Relaxed structures: In6P2As3Sb

Films of In6P2As3Sb with (110) faces were cut to different thicknesses. Each has the bulk's composition, and bare surfaces. Indices refer to the conventional cell of the ordered crystal (P2/m). The in-plane lattice was held at the bulk's, and all atoms relaxed.

The (110) surface of In6P2As3Sb (P2/m), 3.4 Å film, relaxed in PBEsol:
12
Lattice="9.9493 0.0126 0 -0.009 7.9412 0 0 0 15.327" pbc="T T F"
In 1.127 0.208 5.388
P 5.812 0.017 6.408
In 8.251 0.136 6.964
As 7.694 3.878 7.427
In 4.968 1.994 7.663
As 9.942 2 7.663
In 4.963 5.964 7.663
Sb 9.938 5.97 7.663
As 2.241 0.109 7.9
In 1.685 3.851 8.363
P 4.123 3.97 8.919
In 8.808 3.779 9.939

The (110) surface of In6P2As3Sb (P2/m), 3.4 Å film, relaxed in r2SCAN:
12
Lattice="9.9953 0.0104 0 -0.0108 8.0039 0 0 0 15.327" pbc="T T F"
In 1.218 0.207 5.382
P 5.894 0.016 6.458
In 8.313 0.131 7.062
As 7.673 3.919 7.42
In 4.99 2.008 7.663
As 9.988 2.013 7.663
In 4.985 6.01 7.663
Sb 9.982 6.015 7.663
As 2.307 0.097 7.907
In 1.667 3.885 8.265
P 4.086 4.001 8.869
In 8.762 3.81 9.945

The (110) surface of In6P2As3Sb (P2/m), 6.9 Å film, relaxed in PBEsol:
24
Lattice="9.9493 0.0126 0 -0.009 7.9412 0 0 0 18.7706" pbc="T T F"
In 1.97 0.767 6.198
P 6.62 0.256 6.544
In 2.048 3.875 6.807
Sb 0.155 5.994 6.861
As 7.871 4.554 6.962
In 8.662 0.549 7.896
In 5.354 1.81 8.018
In 5.939 6.11 8
P 4.22 4.036 8.106
As 3.505 7.585 8.233
As 0.677 2.219 8.413
In 8.46 3.663 9.331
In 1.464 6.282 9.439
As 9.247 7.726 10.357
As 6.418 2.36 10.538
P 5.704 5.909 10.664
In 4.579 0.194 10.753
In 3.985 3.835 10.771
In 1.27 1.455 10.874
As 2.053 5.391 11.809
Sb 9.769 3.951 11.91
In 7.876 6.07 11.963
P 3.313 1.748 12.227
In 7.963 1.237 12.573

The (110) surface of In6P2As3Sb (P2/m), 10.3 Å film, relaxed in PBEsol:
36
Lattice="9.9493 0.0126 0 -0.009 7.9412 0 0 0 22.2142" pbc="T T F"
In 0.846 0.701 6.385
As 7.106 4.598 6.548
P 6.874 0.373 6.698
In 1.486 3.599 6.955
Sb 9.534 5.908 6.975
In 5.666 2.324 7.634
In 5.435 6.405 7.696
As 2.966 7.44 7.955
P 3.769 3.839 8.408
In 8.162 7.854 8.908
As 0.131 1.966 9.027
In 7.967 4.099 9.021
In 2.742 1.702 9.459
In 1.576 6.043 9.737
P 6.609 6.056 10.211
As 6.611 2.015 10.28
In 4.965 0.01 11.107
As 9.94 0.017 11.107
In 4.961 3.981 11.107
Sb 9.935 3.987 11.107
As 3.31 5.947 11.934
P 3.313 1.906 12.003
In 8.345 1.919 12.477
In 7.179 6.26 12.755
In 1.954 3.863 13.193
As 9.79 5.996 13.187
In 1.759 0.108 13.306
P 6.152 4.123 13.806
As 6.955 0.522 14.259
In 4.486 1.557 14.518
In 4.255 5.638 14.58
Sb 0.387 2.054 15.239
In 8.435 4.363 15.26
P 3.047 7.589 15.516
As 2.815 3.364 15.666
In 9.075 7.26 15.829

The (110) surface of In6P2As3Sb (P2/m), 10.3 Å film, relaxed in r2SCAN:
36
Lattice="9.9953 0.0104 0 -0.0108 8.0039 0 0 0 22.2142" pbc="T T F"
In 0.936 0.613 6.285
As 7.121 4.648 6.543
P 6.893 0.428 6.66
In 1.5 3.56 6.839
Sb 9.59 5.901 6.961
In 5.693 2.372 7.592
In 5.478 6.512 7.633
As 2.995 7.475 8.001
P 3.754 3.8 8.374
In 8.241 7.928 8.843
As 0.134 1.993 8.971
In 7.992 4.156 9.034
In 2.725 1.706 9.463
In 1.597 6.101 9.795
P 6.646 6.157 10.2
As 6.615 2.064 10.261
In 4.988 0.009 11.107
As 9.986 0.015 11.107
In 4.983 4.011 11.107
Sb 9.98 4.016 11.107
P 3.319 1.866 12.015
As 3.35 5.958 11.953
In 8.368 1.922 12.419
In 7.24 6.317 12.751
In 1.973 3.866 13.181
As 9.831 6.03 13.243
In 1.724 0.094 13.371
P 6.211 4.223 13.84
As 6.971 0.548 14.213
In 4.488 1.51 14.581
In 4.272 5.65 14.622
Sb 0.376 2.122 15.253
In 8.465 4.463 15.376
P 3.072 7.594 15.555
As 2.845 3.375 15.671
In 9.029 7.409 15.929
